Relaxed structures: In2CoNiSb2

Biaxial strain was applied to In2CoNiSb2 in the (10-10) plane. Positive strain is tensile. Indices refer to the conventional cell of the ordered crystal (R3m). On the cubic axes of the simpler crystal in which Co and Ni aren't told apart, (10-10) is of the type {211}. The atoms and the rest of the lattice relaxed, so that the only stress is the imposed one.

In2CoNiSb2 (R3m), relaxed in N12 (VASP):
{"group": "R3m", "cell": {"a": 4.325, "c": 21.219}, "sites": [["Co", "3a", 0, 0, 0.9998], ["In", "3a", 0, 0, 0.1238], ["In", "3a", 0, 0, 0.6262], ["Ni", "3a", 0, 0, 0.5001], ["Sb", "3a", 0, 0, 0.3736], ["Sb", "3a", 0, 0, 0.8766]]}

In2CoNiSb2 (R3m), relaxed in r2SCAN+rVV10 (our DFT code):
{"group": "R3m", "cell": {"a": 4.345, "c": 21.324}, "sites": [["Co", "3a", 0, 0, 0.0001], ["In", "3a", 0, 0, 0.3738], ["In", "3a", 0, 0, 0.8762], ["Ni", "3a", 0, 0, 0.5001], ["Sb", "3a", 0, 0, 0.1235], ["Sb", "3a", 0, 0, 0.6263]]}

In2CoNiSb2 (R3m), relaxed in HSE06 (our DFT code):
{"group": "R3m", "cell": {"a": 4.349, "c": 21.293}, "sites": [["Co", "3a", 0, 0, 0.9999], ["In", "3a", 0, 0, 0.1237], ["In", "3a", 0, 0, 0.6264], ["Ni", "3a", 0, 0, 0.4998], ["Sb", "3a", 0, 0, 0.3735], ["Sb", "3a", 0, 0, 0.8766]]}

In2CoNiSb2 (R3m), -1% biaxial strain in the (10-10) plane, relaxed in r2SCAN (our DFT code):
{"group": "Cm", "cell": {"a": 7.632, "b": 4.32, "c": 7.505, "beta": 109.65}, "sites": [["Co", "2a", 0.0006, 0, 0.0006], ["In", "2a", 0.3724, 0, 0.1207], ["In", "2a", 0.3747, 0.5, 0.6279], ["Ni", "2a", 0.0006, 0.5, 0.5004], ["Sb", "2a", 0.1245, 0, 0.3711], ["Sb", "2a", 0.1272, 0.5, 0.8793]]}

In2CoNiSb2 (R3m), -1% biaxial strain in the (10-10) plane, relaxed in PBEsol (our DFT code):
{"group": "Cm", "cell": {"a": 7.593, "b": 4.297, "c": 7.465, "beta": 109.65}, "sites": [["Co", "2a", 0.0007, 0, 0.0007], ["In", "2a", 0.3724, 0, 0.1207], ["In", "2a", 0.3746, 0.5, 0.6279], ["Ni", "2a", 0.0006, 0.5, 0.5003], ["Sb", "2a", 0.1245, 0, 0.3711], ["Sb", "2a", 0.1272, 0.5, 0.8794]]}

In2CoNiSb2 (R3m), -1% biaxial strain in the (10-10) plane, relaxed in N12 (VASP):
{"group": "Cm", "cell": {"a": 7.565, "b": 4.282, "c": 7.436, "beta": 109.66}, "sites": [["Co", "2a", 0.0008, 0, 0.001], ["In", "2a", 0.3724, 0, 0.1205], ["In", "2a", 0.3746, 0.5, 0.6278], ["Ni", "2a", 0.0006, 0.5, 0.5002], ["Sb", "2a", 0.1245, 0, 0.371], ["Sb", "2a", 0.1271, 0.5, 0.8795]]}

In2CoNiSb2 (R3m), -1% biaxial strain in the (10-10) plane, relaxed in r2SCAN+rVV10 (our DFT code):
{"group": "Cm", "cell": {"a": 7.599, "b": 4.301, "c": 7.473, "beta": 109.65}, "sites": [["Co", "2a", 0.0006, 0, 0.0005], ["In", "2a", 0.3724, 0, 0.1208], ["In", "2a", 0.3746, 0.5, 0.6278], ["Ni", "2a", 0.0006, 0.5, 0.5005], ["Sb", "2a", 0.1246, 0, 0.3713], ["Sb", "2a", 0.1272, 0.5, 0.8792]]}

In2CoNiSb2 (R3m), -1% biaxial strain in the (10-10) plane, relaxed in HSE06 (our DFT code):
{"group": "Cm", "cell": {"a": 7.618, "b": 4.306, "c": 7.461, "beta": 109.64}, "sites": [["Co", "2a", 0.0004, 0, 0.0004], ["In", "2a", 0.3718, 0, 0.1198], ["In", "2a", 0.3745, 0.5, 0.6279], ["Ni", "2a", 0.0008, 0.5, 0.5007], ["Sb", "2a", 0.1247, 0, 0.371], ["Sb", "2a", 0.1278, 0.5, 0.8803]]}

In2CoNiSb2 (R3m), -0.5% biaxial strain in the (10-10) plane, relaxed in r2SCAN (our DFT code):
{"group": "Cm", "cell": {"a": 7.595, "b": 4.342, "c": 7.538, "beta": 109.54}, "sites": [["Co", "2a", 0.0004, 0, 0.0004], ["In", "2a", 0.3731, 0, 0.121], ["In", "2a", 0.3755, 0.5, 0.6284], ["Ni", "2a", 0.0003, 0.5, 0.5003], ["Sb", "2a", 0.124, 0, 0.3708], ["Sb", "2a", 0.1267, 0.5, 0.8791]]}

In2CoNiSb2 (R3m), -0.5% biaxial strain in the (10-10) plane, relaxed in PBEsol (our DFT code):
{"group": "Cm", "cell": {"a": 7.554, "b": 4.318, "c": 7.498, "beta": 109.54}, "sites": [["Co", "2a", 0.0004, 0, 0.0005], ["In", "2a", 0.3731, 0, 0.121], ["In", "2a", 0.3754, 0.5, 0.6283], ["Ni", "2a", 0.0003, 0.5, 0.5002], ["Sb", "2a", 0.124, 0, 0.3708], ["Sb", "2a", 0.1268, 0.5, 0.8792]]}

In2CoNiSb2 (R3m), -0.5% biaxial strain in the (10-10) plane, relaxed in N12 (VASP):
{"group": "Cm", "cell": {"a": 7.528, "b": 4.304, "c": 7.468, "beta": 109.55}, "sites": [["Co", "2a", 0.0005, 0, 0.0008], ["In", "2a", 0.3731, 0, 0.1209], ["In", "2a", 0.3754, 0.5, 0.6283], ["Ni", "2a", 0.0002, 0.5, 0.5], ["Sb", "2a", 0.124, 0, 0.3707], ["Sb", "2a", 0.1268, 0.5, 0.8794]]}

In2CoNiSb2 (R3m), -0.5% biaxial strain in the (10-10) plane, relaxed in r2SCAN+rVV10 (our DFT code):
{"group": "Cm", "cell": {"a": 7.562, "b": 4.323, "c": 7.505, "beta": 109.55}, "sites": [["Co", "2a", 0.0003, 0, 0.0003], ["In", "2a", 0.3731, 0, 0.1212], ["In", "2a", 0.3754, 0.5, 0.6282], ["Ni", "2a", 0.0003, 0.5, 0.5003], ["Sb", "2a", 0.1241, 0, 0.3709], ["Sb", "2a", 0.1267, 0.5, 0.879]]}

In2CoNiSb2 (R3m), -0.5% biaxial strain in the (10-10) plane, relaxed in HSE06 (our DFT code):
{"group": "Cm", "cell": {"a": 7.574, "b": 4.327, "c": 7.495, "beta": 109.56}, "sites": [["Co", "2a", 0.0003, 0, 0.0003], ["In", "2a", 0.3727, 0, 0.1203], ["In", "2a", 0.3754, 0.5, 0.6283], ["Ni", "2a", 0.0004, 0.5, 0.5006], ["Sb", "2a", 0.124, 0, 0.3706], ["Sb", "2a", 0.1272, 0.5, 0.8799]]}

In2CoNiSb2 (R3m), +0.5% biaxial strain in the (10-10) plane, relaxed in r2SCAN (our DFT code):
{"group": "Cm", "cell": {"a": 7.524, "b": 4.386, "c": 7.604, "beta": 109.33}, "sites": [["Co", "2a", 0.4999, 0.5, 0.0002], ["In", "2a", 0.3745, 0, 0.1218], ["In", "2a", 0.377, 0.5, 0.6292], ["Ni", "2a", 0.4998, 0, 0.5], ["Sb", "2a", 0.123, 0, 0.3702], ["Sb", "2a", 0.1258, 0.5, 0.8787]]}

In2CoNiSb2 (R3m), +0.5% biaxial strain in the (10-10) plane, relaxed in PBEsol (our DFT code):
{"group": "Cm", "cell": {"a": 7.482, "b": 4.362, "c": 7.563, "beta": 109.33}, "sites": [["Co", "2a", 0.4999, 0.5, 0.0002], ["In", "2a", 0.3745, 0, 0.1218], ["In", "2a", 0.3771, 0.5, 0.6292], ["Ni", "2a", 0.4997, 0, 0.4998], ["Sb", "2a", 0.1229, 0, 0.3701], ["Sb", "2a", 0.1259, 0.5, 0.8788]]}

In2CoNiSb2 (R3m), +0.5% biaxial strain in the (10-10) plane, relaxed in N12 (VASP):
{"group": "Cm", "cell": {"a": 7.457, "b": 4.347, "c": 7.533, "beta": 109.34}, "sites": [["Co", "2a", 0.4999, 0.5, 0.0004], ["In", "2a", 0.3745, 0, 0.1217], ["In", "2a", 0.3771, 0.5, 0.6292], ["Ni", "2a", 0.4996, 0, 0.4996], ["Sb", "2a", 0.1229, 0, 0.37], ["Sb", "2a", 0.126, 0.5, 0.879]]}

In2CoNiSb2 (R3m), +0.5% biaxial strain in the (10-10) plane, relaxed in r2SCAN+rVV10 (our DFT code):
{"group": "Cm", "cell": {"a": 7.491, "b": 4.367, "c": 7.571, "beta": 109.33}, "sites": [["Co", "2a", 0.4999, 0.5, 0.0001], ["In", "2a", 0.3745, 0, 0.1219], ["In", "2a", 0.377, 0.5, 0.6291], ["Ni", "2a", 0.4998, 0, 0.5001], ["Sb", "2a", 0.123, 0, 0.3703], ["Sb", "2a", 0.1258, 0.5, 0.8785]]}

In2CoNiSb2 (R3m), +0.5% biaxial strain in the (10-10) plane, relaxed in HSE06 (our DFT code):
{"group": "Cm", "cell": {"a": 7.493, "b": 4.371, "c": 7.562, "beta": 109.39}, "sites": [["Co", "2a", 0.0001, 0, 0.9999], ["In", "2a", 0.1228, 0, 0.3707], ["In", "2a", 0.1255, 0.5, 0.8787], ["Ni", "2a", 0.0001, 0.5, 0.4995], ["Sb", "2a", 0.3741, 0, 0.1209], ["Sb", "2a", 0.3773, 0.5, 0.6303]]}

In2CoNiSb2 (R3m), +1% biaxial strain in the (10-10) plane, relaxed in r2SCAN (our DFT code):
{"group": "Cm", "cell": {"a": 7.491, "b": 4.408, "c": 7.637, "beta": 109.22}, "sites": [["Co", "2a", 0.4997, 0.5, 0.0001], ["In", "2a", 0.3752, 0, 0.1221], ["In", "2a", 0.3778, 0.5, 0.6296], ["Ni", "2a", 0.4996, 0, 0.4999], ["Sb", "2a", 0.1224, 0, 0.3699], ["Sb", "2a", 0.1254, 0.5, 0.8785]]}

In2CoNiSb2 (R3m), +1% biaxial strain in the (10-10) plane, relaxed in PBEsol (our DFT code):
{"group": "Cm", "cell": {"a": 7.447, "b": 4.384, "c": 7.596, "beta": 109.22}, "sites": [["Co", "2a", 0.4996, 0.5, 0.0001], ["In", "2a", 0.3752, 0, 0.1222], ["In", "2a", 0.3778, 0.5, 0.6296], ["Ni", "2a", 0.4995, 0, 0.4997], ["Sb", "2a", 0.1224, 0, 0.3698], ["Sb", "2a", 0.1254, 0.5, 0.8786]]}

In2CoNiSb2 (R3m), +1% biaxial strain in the (10-10) plane, relaxed in N12 (VASP):
{"group": "Cm", "cell": {"a": 7.424, "b": 4.369, "c": 7.566, "beta": 109.22}, "sites": [["Co", "2a", 0.4996, 0.5, 0.0003], ["In", "2a", 0.3752, 0, 0.1221], ["In", "2a", 0.3779, 0.5, 0.6296], ["Ni", "2a", 0.4994, 0, 0.4994], ["Sb", "2a", 0.1224, 0, 0.3697], ["Sb", "2a", 0.1256, 0.5, 0.8789]]}

In2CoNiSb2 (R3m), +1% biaxial strain in the (10-10) plane, relaxed in r2SCAN+rVV10 (our DFT code):
{"group": "Cm", "cell": {"a": 7.457, "b": 4.388, "c": 7.603, "beta": 109.22}, "sites": [["Co", "2a", 0.4997, 0.5, 0], ["In", "2a", 0.3752, 0, 0.1223], ["In", "2a", 0.3778, 0.5, 0.6295], ["Ni", "2a", 0.4996, 0, 0.5], ["Sb", "2a", 0.1224, 0, 0.3699], ["Sb", "2a", 0.1253, 0.5, 0.8783]]}

In2CoNiSb2 (R3m), +1% biaxial strain in the (10-10) plane, relaxed in HSE06 (our DFT code):
{"group": "Cm", "cell": {"a": 7.454, "b": 4.393, "c": 7.595, "beta": 109.29}, "sites": [["Co", "2a", 0.4997, 0.5, 0], ["In", "2a", 0.3753, 0, 0.1217], ["In", "2a", 0.3781, 0.5, 0.6299], ["Ni", "2a", 0.4997, 0, 0.5004], ["Sb", "2a", 0.122, 0, 0.3693], ["Sb", "2a", 0.1252, 0.5, 0.8787]]}

In2CoNiSb2 (R3m), +1% biaxial strain in the (10-10) plane, other dimensions held, relaxed in r2SCAN (our DFT code):
{"group": "Cm", "cell": {"a": 7.559, "b": 4.408, "c": 7.639, "beta": 109.26}, "sites": [["Co", "2a", 0.4999, 0.5, 0.0003], ["In", "2a", 0.3744, 0, 0.1217], ["In", "2a", 0.377, 0.5, 0.6293], ["Ni", "2a", 0.4998, 0, 0.4999], ["Sb", "2a", 0.123, 0, 0.3701], ["Sb", "2a", 0.1259, 0.5, 0.8788]]}

In2CoNiSb2 (R3m), +1% biaxial strain in the (10-10) plane, other dimensions held, relaxed in PBEsol (our DFT code):
{"group": "Cm", "cell": {"a": 7.517, "b": 4.384, "c": 7.597, "beta": 109.26}, "sites": [["Co", "2a", 0.4999, 0.5, 0.0003], ["In", "2a", 0.3744, 0, 0.1217], ["In", "2a", 0.3771, 0.5, 0.6293], ["Ni", "2a", 0.4997, 0, 0.4997], ["Sb", "2a", 0.1229, 0, 0.37], ["Sb", "2a", 0.126, 0.5, 0.8789]]}

In2CoNiSb2 (R3m), +1% biaxial strain in the (10-10) plane, other dimensions held, relaxed in N12 (VASP):
{"group": "Cm", "cell": {"a": 7.492, "b": 4.369, "c": 7.568, "beta": 109.27}, "sites": [["Co", "2a", 0.4999, 0.5, 0.0005], ["In", "2a", 0.3744, 0, 0.1216], ["In", "2a", 0.3771, 0.5, 0.6293], ["Ni", "2a", 0.4996, 0, 0.4995], ["Sb", "2a", 0.1229, 0, 0.3699], ["Sb", "2a", 0.1261, 0.5, 0.8792]]}

In2CoNiSb2 (R3m), +1% biaxial strain in the (10-10) plane, other dimensions held, relaxed in r2SCAN+rVV10 (our DFT code):
{"group": "Cm", "cell": {"a": 7.525, "b": 4.388, "c": 7.605, "beta": 109.26}, "sites": [["Co", "2a", 0.4999, 0.5, 0.0002], ["In", "2a", 0.3745, 0, 0.1218], ["In", "2a", 0.377, 0.5, 0.6292], ["Ni", "2a", 0.4998, 0, 0.5], ["Sb", "2a", 0.123, 0, 0.3702], ["Sb", "2a", 0.1259, 0.5, 0.8786]]}

In2CoNiSb2 (R3m), +1% biaxial strain in the (10-10) plane, other dimensions held, relaxed in HSE06 (our DFT code):
{"group": "Cm", "cell": {"a": 7.533, "b": 4.393, "c": 7.596, "beta": 109.3}, "sites": [["Co", "2a", 0.4999, 0.5, 0.0002], ["In", "2a", 0.3743, 0, 0.1211], ["In", "2a", 0.3771, 0.5, 0.6294], ["Ni", "2a", 0.4999, 0, 0.5005], ["Sb", "2a", 0.1227, 0, 0.3696], ["Sb", "2a", 0.126, 0.5, 0.8793]]}
